Relaxed structures: MoRu2Ni

In MoRu2Ni, one Ru atom in 16 was replaced by Fe, Co or Au. All runs used one cell of 32 atoms, in which the atoms and the lattice relaxed.

MoRu2Ni (P4/mmm), relaxed in r2SCAN+rVV10:
{"group": "P4/mmm", "cell": {"a": 3.799, "c": 3.636}, "sites": [["Mo", "1a", 0, 0, 0], ["Ni", "1c", 0.5, 0.5, 0], ["Ru", "2e", 0, 0.5, 0.5]]}

Fe substituting for Ru in MoRu2Ni (P4/mmm), 1 in 16, spin-polarized, relaxed in r2SCAN:
{"group": "Immm", "cell": {"a": 7.595, "b": 7.603, "c": 14.605}, "sites": [["Fe", "2d", 0, 0.5, 0], ["Mo", "8l", 0, 0.2497, 0.375], ["Mo", "8l", 0, 0.2506, 0.1244], ["Ni", "8m", 0.2477, 0, 0.374], ["Ni", "8m", 0.249, 0.5, 0.375], ["Ru", "2a", 0, 0, 0], ["Ru", "2b", 0, 0.5, 0.5], ["Ru", "2c", 0, 0, 0.5], ["Ru", "4i", 0, 0, 0.2484], ["Ru", "4j", 0, 0.5, 0.2491], ["Ru", "8k", 0.25, 0.25, 0.25], ["Ru", "8n", 0.2467, 0.2523, 0]]}

Fe substituting for Ru in MoRu2Ni (P4/mmm), 1 in 16, spin-polarized, relaxed in PBEsol:
{"group": "Immm", "cell": {"a": 7.538, "b": 7.554, "c": 14.574}, "sites": [["Fe", "2b", 0, 0.5, 0.5], ["Mo", "8m", 0.2461, 0.5, 0.3767], ["Mo", "8m", 0.2497, 0, 0.3749], ["Ni", "8l", 0, 0.2487, 0.3745], ["Ni", "8l", 0, 0.2503, 0.1248], ["Ru", "2a", 0, 0, 0], ["Ru", "2c", 0, 0, 0.5], ["Ru", "2d", 0, 0.5, 0], ["Ru", "4i", 0, 0, 0.2489], ["Ru", "4j", 0, 0.5, 0.2501], ["Ru", "8k", 0.25, 0.25, 0.25], ["Ru", "8n", 0.2469, 0.2533, 0.5]]}

Fe substituting for Ru in MoRu2Ni (P4/mmm), 1 in 16, spin-polarized, relaxed in r2SCAN+rVV10:
{"group": "Immm", "cell": {"a": 7.573, "b": 7.58, "c": 14.572}, "sites": [["Fe", "2d", 0, 0.5, 0], ["Mo", "8l", 0, 0.2497, 0.375], ["Mo", "8l", 0, 0.2509, 0.1243], ["Ni", "8m", 0.2479, 0, 0.3741], ["Ni", "8m", 0.2491, 0.5, 0.375], ["Ru", "2a", 0, 0, 0], ["Ru", "2b", 0, 0.5, 0.5], ["Ru", "2c", 0, 0, 0.5], ["Ru", "4i", 0, 0, 0.2484], ["Ru", "4j", 0, 0.5, 0.2491], ["Ru", "8k", 0.25, 0.25, 0.25], ["Ru", "8n", 0.2467, 0.2522, 0]]}

Co substituting for Ru in MoRu2Ni (P4/mmm), 1 in 16, spin-polarized, relaxed in r2SCAN:
{"group": "Immm", "cell": {"a": 7.592, "b": 7.595, "c": 14.592}, "sites": [["Co", "2a", 0, 0, 0], ["Mo", "8l", 0, 0.248, 0.1242], ["Mo", "8l", 0, 0.2501, 0.3751], ["Ni", "8m", 0.2485, 0.5, 0.3742], ["Ni", "8m", 0.2493, 0, 0.3752], ["Ru", "2b", 0, 0.5, 0.5], ["Ru", "2c", 0, 0, 0.5], ["Ru", "2d", 0, 0.5, 0], ["Ru", "4i", 0, 0, 0.2496], ["Ru", "4j", 0, 0.5, 0.2481], ["Ru", "8k", 0.25, 0.25, 0.25], ["Ru", "8n", 0.2464, 0.2467, 0]]}

Co substituting for Ru in MoRu2Ni (P4/mmm), 1 in 16, spin-polarized, relaxed in PBEsol:
{"group": "Immm", "cell": {"a": 7.545, "b": 7.548, "c": 14.558}, "sites": [["Co", "2a", 0, 0, 0], ["Mo", "8m", 0.2467, 0, 0.1235], ["Mo", "8m", 0.2499, 0.5, 0.125], ["Ni", "8l", 0, 0.2497, 0.3752], ["Ni", "8l", 0, 0.2503, 0.1251], ["Ru", "2b", 0, 0.5, 0.5], ["Ru", "2c", 0, 0, 0.5], ["Ru", "2d", 0, 0.5, 0], ["Ru", "4i", 0, 0, 0.2497], ["Ru", "4j", 0, 0.5, 0.2514], ["Ru", "8k", 0.25, 0.25, 0.25], ["Ru", "8n", 0.2472, 0.2474, 0]]}

Co substituting for Ru in MoRu2Ni (P4/mmm), 1 in 16, spin-polarized, relaxed in r2SCAN+rVV10:
{"group": "Immm", "cell": {"a": 7.571, "b": 7.572, "c": 14.56}, "sites": [["Co", "2d", 0, 0.5, 0], ["Mo", "8l", 0, 0.2498, 0.3751], ["Mo", "8l", 0, 0.2522, 0.1241], ["Ni", "8m", 0.2486, 0, 0.3742], ["Ni", "8m", 0.2494, 0.5, 0.3752], ["Ru", "2a", 0, 0, 0], ["Ru", "2b", 0, 0.5, 0.5], ["Ru", "2c", 0, 0, 0.5], ["Ru", "4i", 0, 0, 0.2482], ["Ru", "4j", 0, 0.5, 0.2497], ["Ru", "8k", 0.25, 0.25, 0.25], ["Ru", "8n", 0.2464, 0.2533, 0]]}

Au substituting for Ru in MoRu2Ni (P4/mmm), 1 in 16, relaxed in r2SCAN:
{"group": "Immm", "cell": {"a": 7.603, "b": 7.67, "c": 14.645}, "sites": [["Au", "2d", 0, 0.5, 0], ["Mo", "8l", 0, 0.2416, 0.1283], ["Mo", "8l", 0, 0.2507, 0.3754], ["Ni", "8m", 0.2434, 0, 0.3729], ["Ni", "8m", 0.2485, 0.5, 0.3744], ["Ru", "2a", 0, 0, 0], ["Ru", "2b", 0, 0.5, 0.5], ["Ru", "2c", 0, 0, 0.5], ["Ru", "4i", 0, 0, 0.249], ["Ru", "4j", 0, 0.5, 0.2477], ["Ru", "8k", 0.25, 0.25, 0.25], ["Ru", "8n", 0.2476, 0.2539, 0.5]]}

Au substituting for Ru in MoRu2Ni (P4/mmm), 1 in 16, relaxed in PBEsol:
{"group": "Immm", "cell": {"a": 7.556, "b": 7.618, "c": 14.635}, "sites": [["Au", "2d", 0, 0.5, 0], ["Mo", "8l", 0, 0.2419, 0.1281], ["Mo", "8l", 0, 0.2507, 0.3753], ["Ni", "8m", 0.2437, 0, 0.373], ["Ni", "8m", 0.2485, 0.5, 0.3745], ["Ru", "2a", 0, 0, 0], ["Ru", "2b", 0, 0.5, 0.5], ["Ru", "2c", 0, 0, 0.5], ["Ru", "4i", 0, 0, 0.2491], ["Ru", "4j", 0, 0.5, 0.2478], ["Ru", "8k", 0.25, 0.25, 0.25], ["Ru", "8n", 0.2474, 0.2538, 0.5]]}

Au substituting for Ru in MoRu2Ni (P4/mmm), 1 in 16, relaxed in r2SCAN+rVV10:
{"group": "Immm", "cell": {"a": 7.581, "b": 7.647, "c": 14.611}, "sites": [["Au", "2d", 0, 0.5, 0], ["Mo", "8l", 0, 0.2418, 0.1281], ["Mo", "8l", 0, 0.2507, 0.3754], ["Ni", "8m", 0.2437, 0, 0.373], ["Ni", "8m", 0.2485, 0.5, 0.3744], ["Ru", "2a", 0, 0, 0], ["Ru", "2b", 0, 0.5, 0.5], ["Ru", "2c", 0, 0, 0.5], ["Ru", "4i", 0, 0, 0.2491], ["Ru", "4j", 0, 0.5, 0.2478], ["Ru", "8k", 0.25, 0.25, 0.25], ["Ru", "8n", 0.2477, 0.2538, 0.5]]}

Au substituting for Ru in MoRu2Ni (P4/mmm), 1 in 16, relaxed in HSE06:
{"group": "Immm", "cell": {"a": 7.582, "b": 7.646, "c": 14.492}, "sites": [["Au", "2d", 0, 0.5, 0], ["Mo", "8l", 0, 0.2413, 0.1286], ["Mo", "8l", 0, 0.2504, 0.3757], ["Ni", "8m", 0.2429, 0, 0.3729], ["Ni", "8m", 0.2484, 0.5, 0.3743], ["Ru", "2a", 0, 0, 0], ["Ru", "2b", 0, 0.5, 0.5], ["Ru", "2c", 0, 0, 0.5], ["Ru", "4i", 0, 0, 0.2482], ["Ru", "4j", 0, 0.5, 0.2478], ["Ru", "8k", 0.25, 0.25, 0.25], ["Ru", "8n", 0.2478, 0.2535, 0.5]]}
